Relaxed structures: Ti4NiBi2

Films of Ti4NiBi2 were cut with (100) or (101) faces. Each has the bulk's composition, and bare surfaces. The in-plane lattice was held at the bulk's, and all atoms relaxed.

Ti4NiBi2 (I4/mcm), relaxed in r2SCAN:
{"group": "I4/mcm", "cell": {"a": 10.631, "c": 4.778}, "sites": [["Bi", "8h", 0.1424, 0.3576, 0.5], ["Ni", "4a", 0, 0, 0.25], ["Ti", "16k", 0.0801, 0.1967, 0]]}

Ti4NiBi2 (I4/mcm), relaxed in PBEsol:
{"group": "I4/mcm", "cell": {"a": 10.507, "c": 4.746}, "sites": [["Bi", "8h", 0.14, 0.36, 0.5], ["Ni", "4a", 0, 0, 0.25], ["Ti", "16k", 0.0813, 0.1971, 0]]}

The (100) surface of Ti4NiBi2 (I4/mcm), 10.5 Å film, relaxed in r2SCAN:
28
Lattice="10.631 0 0 0 4.7784 0 0 0 22.3958" pbc="T T F"
Ti 4.653 0 6.642
Ti 5.978 2.389 6.642
Bi 1.857 0 6.713
Bi 8.773 2.389 6.713
Ti 7.385 0 7.639
Ti 3.246 2.389 7.639
Ni 5.315 1.195 8.746
Ni 5.315 3.584 8.746
Ti 3.215 0 9.445
Ti 7.416 2.389 9.445
Bi 9.137 0 9.936
Bi 1.493 2.389 9.936
Ti 6.21 0 10.746
Ti 4.421 2.389 10.746
Ti 0.894 0 11.649
Ti 9.737 2.389 11.649
Bi 3.822 0 12.459
Bi 6.809 2.389 12.459
Ti 8.53 0 12.951
Ti 2.101 2.389 12.951
Ni 0 1.195 13.65
Ni 0 3.584 13.65
Ti 2.069 0 14.757
Ti 8.562 2.389 14.757
Bi 7.173 0 15.683
Bi 3.458 2.389 15.683
Ti 9.968 0 15.753
Ti 0.662 2.389 15.753

The (100) surface of Ti4NiBi2 (I4/mcm), 10.5 Å film, relaxed in PBEsol:
28
Lattice="10.507 0 0 0 4.7455 0 0 0 22.3958" pbc="T T F"
Ti 4.558 0 6.663
Ti 5.949 2.373 6.663
Bi 1.767 0 6.806
Bi 8.74 2.373 6.806
Ti 7.294 0 7.682
Ti 3.213 2.373 7.682
Ni 5.253 1.186 8.75
Ni 5.253 3.559 8.75
Ti 3.177 0 9.48
Ti 7.33 2.373 9.48
Bi 9.064 0 9.927
Bi 1.443 2.373 9.927
Ti 6.151 0 10.747
Ti 4.356 2.373 10.747
Ti 0.897 0 11.649
Ti 9.61 2.373 11.649
Bi 3.81 0 12.469
Bi 6.697 2.373 12.469
Ti 8.431 0 12.916
Ti 2.076 2.373 12.916
Ni 0 1.186 13.646
Ni 0 3.559 13.646
Ti 2.041 0 14.714
Ti 8.466 2.373 14.714
Bi 7.02 0 15.59
Bi 3.487 2.373 15.59
Ti 9.812 0 15.733
Ti 0.695 2.373 15.733

The (101) surface of Ti4NiBi2 (I4/mcm), 10.8 Å film, spin-polarized, relaxed in r2SCAN:
35
Lattice="7.8878 0.0032 0 -0.7269 7.8542 0 0 0 23.109" pbc="T T F"
Bi 3.398 6.188 6.545
Ti 0.716 2.005 6.587
Ti 5.785 0.666 7.067
Bi 6.353 3.58 7.316
Ti 0.647 5.601 7.341
Ni -0.57 7.72 7.309
Ti 2.617 0.363 7.986
Ti 5.755 6.21 8.516
Bi 2.296 3.146 8.727
Ti 7.724 1.391 9.139
Ni 0.252 6.907 9.412
Ti 2.653 5.922 9.541
Bi 5.007 0.612 9.859
Ti -0.122 4.484 10.013
Ti 2.254 0.752 10.862
Bi 5.054 4.633 11.02
Ti 6.609 7.175 11.41
Ni 1.067 6.158 11.555
Ti 2.293 3.916 11.699
Bi -0.094 2.132 12.089
Ti 3.462 6.843 12.247
Ti 7.398 4.823 13.096
Bi 3.794 1.717 13.25
Ti 0.685 7.715 13.568
Ni 1.888 5.416 13.697
Ti 4.319 4.494 13.97
Bi 5.842 7.107 14.382
Ti 1.411 2.977 14.593
Ti 3.041 7.168 15.123
Bi 6.626 3.331 15.793
Ni 2.774 4.673 15.8
Ti 0.551 5.688 15.768
Ti 3.776 2.496 16.042
Ti 4.852 5.428 16.522
Bi 1.608 0.627 16.564

The (101) surface of Ti4NiBi2 (I4/mcm), 10.8 Å film, spin-polarized, relaxed in PBEsol:
35
Lattice="7.7993 0 0 -0.7218 7.7658 0 0 0 23.109" pbc="T T F"
Ti 0.789 1.94 6.691
Bi 3.468 6.021 6.669
Ti 5.837 0.548 7.19
Ni -0.433 7.541 7.335
Bi 6.327 3.444 7.443
Ti 0.736 5.413 7.389
Ti 2.658 0.293 8.056
Ti 5.786 6.057 8.617
Bi 2.335 3.063 8.8
Ti -0.085 1.268 9.23
Ni 0.326 6.76 9.427
Ti 2.684 5.846 9.598
Bi 4.993 0.585 9.903
Ti -0.1 4.381 10.066
Ti 2.243 0.74 10.872
Bi 4.996 4.54 11.037
Ti 6.552 7.075 11.404
Ni 1.066 6.103 11.555
Ti 2.248 3.89 11.705
Bi -0.132 2.106 12.072
Ti 3.416 6.779 12.237
Ti 7.258 4.782 13.043
Bi 3.729 1.736 13.206
Ti 0.66 7.69 13.511
Ni 1.789 5.427 13.682
Ti 4.157 4.51 13.879
Bi 5.721 7.085 14.309
Ti 1.305 3.032 14.492
Ti 2.933 7.15 15.053
Bi 6.452 3.33 15.666
Ti 0.41 5.71 15.72
Ni 2.636 4.744 15.774
Ti 3.614 2.574 15.919
Bi 1.484 0.721 16.44
Ti 4.746 5.441 16.418
